Crystal record: MnNi5Pd2 (I4/mmm)

This crystal was built from MnNi5Cu2 (I4/mmm) by replacing Cu by Pd.

How was it computed?
VASP relaxed the cell in PBEsol, with PBE PAW potentials (Mn_pv, Ni, Pd), a 500 eV cutoff, Gaussian smearing of 0.1 eV. That geometry also served for r2SCAN (VASP) and BEEF-vdW (VASP). A copy was also relaxed with the machine-learned potential PET-OMat-S.

Computing times, on virtual CPUs of a shared Intel Xeon server
Method | k-points | One run
PBEsol (VASP) | 11×11×11 | not given
BEEF-vdW (VASP) | 11×11×11 | not given
r2SCAN (VASP) | 11×11×11 | not given
PET-OMat-S | n/a | under 1 s on 1 CPU
PBEsol+DMFT (w2dynamics) | 12×12×12 | 17 min on 16 CPUs
One run is the wall time to compute the 8-atom cell from scratch, at fixed geometry with those k-points, plus any analysis of its bands, orbitals and charges, which differs between methods. DMFT's k-points and times are for primitive cells, which can have fewer atoms, and one run covers its bands and all the iterations of its loop.

The formation energy's elemental references include antiferromagnetic fcc Mn. BEEF-vdW is a GGA with nonlocal correlation for dispersion forces, fitted with surface chemistry in mind. The density of states is a broadened average over interpolated bands, and can be 20% or more from the value at the Fermi level itself. Bulk MnNi5Pd2 was computed with parallel spins. At its relaxed geometry under PBEsol, one antiparallel start ends within 15 meV per magnetic atom, so the true order is left open.

Where are the atoms?
The crystal is tetragonal (I4/mmm). Its primitive cell in POSCAR format:
MnNi5Pd2
1.0
-3.6426 0 0
0 3.6426 0
1.8213 -1.8213 -7.0633
Mn Ni Pd
1 5 2
Direct
0 0 0
0.5 0.5 0
0.8828 0.3828 0.7655
0.1172 0.6172 0.2345
0.3828 0.8828 0.7655
0.6172 0.1172 0.2345
0.7483 0.7483 0.4967
0.2517 0.2517 0.5033

What is known of its stability?
At 0 K, PET-OMat-S finds no imaginary vibration in a supercell of 32 atoms.

What does the calculation predict?
Property | Method and value
Formation energy (eV/atom) | PBEsol gives −0.011, PET-OMat-S gives −0.043
Spin moment per atom (μB) | PBEsol gives 0.77, r2SCAN gives 0.95, BEEF-vdW gives 0.83
Volume per atom (Å³) | PBEsol gives 11.71, PET-OMat-S gives 12.24
Bulk modulus (GPa) | PET-OMat-S gives 175
Density of states at E_F (states/eV per atom) | PBEsol gives 1.39, r2SCAN gives 0.81, BEEF-vdW gives 1.21

It has no band gap in PBEsol, and the states at the Fermi level are mainly Ni d. Dynamical mean-field theory (PBEsol+DMFT in w2dynamics; U = 6 eV and J = 0.76 eV on Mn d; U = 8.5 eV and J = 0.93 eV on Ni d; U = 5.1 eV and J = 0.7 eV on Pd d) describes the paramagnet at 600 K. Such results depend on U and J. The paramagnet is a metal whose carriers scatter off the localised d electrons of Mn, so no mass enhancement is given. It has unscreened d moments of up to 3.5 μB.